Relaxed structures: Sn3GeSe4

Sheets with different numbers of (001) layers were taken from layered Sn3GeSe4, stacked as in the bulk. Indices refer to the conventional cell of the ordered crystal (Cm). Each sheet stands free in vacuum, and its atoms and in-plane lattice relaxed.

A sheet of Sn3GeSe4 (Cm), 1 layer, unstable to distortion according to a learned potential, relaxed in rev-vdW-DF2 (VASP):
8
Lattice="5.0719 0.0105 0 -0.02 5.0718 0 0 0 19.5099" pbc="T T F"
Sn 3.282 1.789 6.349
Se 0.752 1.795 7.655
Se 3.261 4.32 7.655
Sn 0.708 4.348 8.978
Ge 3.239 1.832 10.699
Se 0.886 1.666 11.782
Se 3.392 4.186 11.782
Sn 0.857 4.2 13.098

A sheet of Sn3GeSe4 (Cm), 2 layers, relaxed in rev-vdW-DF2 (VASP):
16
Lattice="5.1108 0.0179 0 -0.0128 5.1108 0 0 0 27.5005" pbc="T T F"
Sn 3.354 1.764 6.261
Se 0.809 1.762 7.533
Se 3.34 4.309 7.533
Sn 0.779 4.324 8.833
Ge 3.045 2.071 10.518
Se 0.277 2.248 11.593
Se 2.851 4.839 11.593
Sn 0.295 4.805 12.937
Sn 2.861 2.255 14.508
Se 0.305 2.26 15.817
Se 2.84 4.81 15.817
Sn 0.281 4.819 17.121
Ge 2.498 2.615 18.842
Se 2.335 0.259 19.905
Se 4.853 2.792 19.905
Sn 4.89 0.237 21.203
